Relaxed structures: Ba2BiTaO6

In Ba2BiTaO6, every Bi atom was replaced by Sc, Ru, Sb or La. Each began in the structure of Ba2BiTaO6, and the atoms and the lattice relaxed within its symmetry.

Ba2LaTaO6 (P4/mmm), unstable to distortion according to a learned potential, relaxed in PBEsol:
{"group": "P4/mmm", "cell": {"a": 4.328, "c": 8.723}, "sites": [["Ba", "2g", 0, 0, 0.2474], ["La", "1c", 0.5, 0.5, 0], ["O", "2e", 0, 0.5, 0.5], ["O", "2f", 0, 0.5, 0], ["O", "2h", 0.5, 0.5, 0.2816], ["Ta", "1d", 0.5, 0.5, 0.5]]}
